Relaxed structures: TaW7N8

In TaW7N8, one W atom in 14 (site 1 of 7) was replaced by Ti or Bi. All runs used one cell of 32 atoms, in which the atoms and the lattice relaxed.

TaW7N8 (Pm), relaxed in r2SCAN:
{"group": "Pm", "cell": {"a": 5.738, "b": 2.864, "c": 9.986, "beta": 90.39}, "sites": [["N", "1a", 0.2457, 0, 0.4185], ["N", "1a", 0.5058, 0, 0.1644], ["N", "1a", 0.7516, 0, 0.9141], ["N", "1a", 0.9916, 0, 0.6698], ["N", "1b", 0.1299, 0.5, 0.0415], ["N", "1b", 0.3735, 0.5, 0.7926], ["N", "1b", 0.622, 0.5, 0.5413], ["N", "1b", 0.8792, 0.5, 0.2913], ["Ta", "1a", 0.124, 0, 0.8752], ["W", "1a", 0.3674, 0, 0.6227], ["W", "1a", 0.6195, 0, 0.3734], ["W", "1a", 0.8767, 0, 0.126], ["W", "1b", 0.001, 0.5, 0.5009], ["W", "1b", 0.2573, 0.5, 0.2518], ["W", "1b", 0.5084, 0.5, 0.0014], ["W", "1b", 0.7462, 0.5, 0.7485]]}

TaW7N8 (Pm), relaxed in PBEsol:
{"group": "Pm", "cell": {"a": 5.714, "b": 2.853, "c": 9.94, "beta": 90.3}, "sites": [["N", "1a", 0.2469, 0, 0.418], ["N", "1a", 0.5054, 0, 0.1651], ["N", "1a", 0.7509, 0, 0.9147], ["N", "1a", 0.9926, 0, 0.669], ["N", "1b", 0.1295, 0.5, 0.0415], ["N", "1b", 0.3737, 0.5, 0.7924], ["N", "1b", 0.622, 0.5, 0.5415], ["N", "1b", 0.8787, 0.5, 0.2913], ["Ta", "1a", 0.1243, 0, 0.8751], ["W", "1a", 0.3693, 0, 0.6231], ["W", "1a", 0.6221, 0, 0.3743], ["W", "1a", 0.8775, 0, 0.1262], ["W", "1b", 0.2549, 0.5, 0.2513], ["W", "1b", 0.5069, 0.5, 0.0014], ["W", "1b", 0.7456, 0.5, 0.7484], ["W", "1b", 0.9997, 0.5, 0.5002]]}

Ti substituting for W (site 1 of 7) in TaW7N8 (Pm), 1 in 14, relaxed in r2SCAN:
32
Lattice="0 -5.7298 0 5.7331 -2.8649 0.0186 -0.0634 2.8649 9.9423" pbc="T T T"
N 1.437 -5.726 0.83
N 1.437 -2.869 0.83
Ta 5.023 -5.726 1.255
Ta 5.023 -2.869 1.255
N 3.586 -4.297 2.081
N 3.588 -1.432 2.051
W 1.452 -4.297 2.479
W 1.454 -1.432 2.49
N 0.039 -2.863 3.279
N 0.039 -0.001 3.279
W 3.602 -5.765 3.764
W 3.602 -2.83 3.764
N 2.155 -4.297 4.565
N 2.122 -1.432 4.563
W 5.684 -4.297 4.967
W 5.688 -1.432 4.981
N 4.26 -5.732 5.826
N 4.26 -2.863 5.826
W 2.125 -2.842 6.24
W 2.125 -0.023 6.24
N 0.649 1.432 7.046
N 0.606 -1.432 7.076
W 4.206 -4.297 7.455
W 4.189 -1.432 7.484
N 2.776 -2.858 8.329
N 2.776 -0.007 8.329
W 0.651 -2.856 8.694
W 0.651 -0.009 8.694
N 4.938 -4.297 9.545
N 4.945 -1.432 9.533
Ti 2.767 -1.432 9.944
W 2.776 1.432 9.935

Ti substituting for W (site 1 of 7) in TaW7N8 (Pm), 1 in 14, relaxed in PBEsol:
32
Lattice="0 -5.7069 0 5.7094 -2.8535 0.0233 -0.0548 2.8535 9.8935" pbc="T T T"
N 1.434 -5.702 0.824
N 1.434 -2.858 0.824
Ta 5 -5.703 1.254
Ta 5 -2.857 1.254
N 3.567 -4.28 2.071
N 3.57 -1.427 2.053
W 1.449 -4.28 2.468
W 1.445 -1.427 2.484
N 0.033 -2.852 3.272
N 0.033 -0.001 3.272
W 3.579 -5.721 3.74
W 3.579 -2.84 3.74
N 2.14 -4.28 4.541
N 2.128 -1.427 4.538
W 5.68 -4.28 4.965
W 5.678 -1.427 4.968
N 4.247 -5.708 5.796
N 4.247 -2.853 5.796
W 2.111 -2.842 6.201
W 2.111 -0.011 6.201
N 0.627 -1.427 7.04
N 0.65 1.427 7.02
W 4.207 -4.28 7.427
W 4.195 -1.427 7.456
N 2.777 -2.847 8.283
N 2.777 -0.007 8.283
W 0.653 -2.85 8.653
W 0.653 -0.003 8.653
N 4.926 -4.28 9.503
N 4.928 -1.427 9.495
Ti 2.77 -1.427 9.894
W 2.775 1.427 9.889

Bi substituting for W (site 1 of 7) in TaW7N8 (Pm), 1 in 14, relaxed in r2SCAN:
32
Lattice="0 -5.7605 0 5.6543 -2.8802 -0.4309 -0.9147 2.8802 11.5212" pbc="T T T"
N 3.837 -7.201 0.167
W 1.843 -1.44 0.389
Ta 4.224 -5.803 1.571
N 0.618 -2.809 1.629
Ta 4.224 -2.837 1.571
N 0.618 -0.072 1.629
N 2.891 -1.44 2.641
N 2.916 -4.32 2.688
W 0.847 -4.32 3.066
W 0.795 -1.44 3.159
N 5.129 -5.756 3.647
N 5.129 -2.884 3.647
W 3.067 -5.745 4.205
W 3.067 -2.896 4.205
N 1.717 -4.32 5.11
N 1.729 -1.44 5.121
W -0.375 -4.32 5.71
W -0.394 -1.44 5.741
N 3.953 -5.786 6.202
N 3.953 -2.855 6.202
W 1.875 -2.881 6.76
W 1.875 0 6.76
N 0.53 -4.32 7.649
N 0.512 -1.44 7.674
W 4.036 -4.32 7.859
W 4.07 -1.44 7.968
N 2.744 -2.91 8.627
N 2.744 0.03 8.627
W 0.677 -2.929 9.269
W 0.677 0.049 9.269
N -0.486 1.44 10.173
Bi 1.747 -1.44 11.254
